Crystal record: IrCu (P-6m2)

The starting structure is that of Pt (P6_3/mmc), with Pt replaced by equal parts of Ir and Cu in one ordered arrangement.

Method
Structure relaxed by PBEsol in the program VASP. Relaxed separately: the machine-learned potential MACE-MPA-0.

Computing times, on virtual CPUs of a shared server
Method | k-points | One run
PBEsol (VASP) | 16×16×9 | 24 s on 1 CPU
MACE-MPA-0 | n/a | under 1 s on 1 CPU
One run is the wall time to compute the 2-atom cell from scratch, at fixed geometry with those k-points, plus any analysis of its bands, orbitals and charges, which differs between methods.

The density of states is a broadened average over interpolated bands, and can be 20% or more from the value at the Fermi level itself. The Fermi velocity is from interpolated bands, which at times puts it 10 to 20% too low.

Structure
The crystal is hexagonal, P-6m2 (No. 187), with a = 2.655 Å, c = 4.275 Å. Its sites are Cu 1f (2/3, 1/3, 1/2); Ir 1c (1/3, 2/3, 0).

Stability
At 0 K, PBEsol finds no imaginary vibration at the zone centre. In PBEsol it is unstable against its elements.

Properties
Formation energy (eV/atom): PBEsol gives 0.145, MACE-MPA-0 gives 0.100
Volume per atom (Å³): PBEsol gives 13.05, MACE-MPA-0 gives 13.36
Bulk modulus (GPa): PBEsol gives 266, MACE-MPA-0 gives 244
Density of states at E_F (states/eV per atom): PBEsol gives 1.19
Shear modulus (GPa): PBEsol gives 96, MACE-MPA-0 gives 92
Debye temperature from elasticity (K): PBEsol gives 344, MACE-MPA-0 gives 338
Highest phonon at Γ (cm⁻¹): PBEsol gives 249, MACE-MPA-0 gives 215
Mean Fermi velocity (10⁵ m/s): PBEsol gives 3.0

It has no band gap in PBEsol, and the states at the Fermi level are mainly Ir d and Cu d.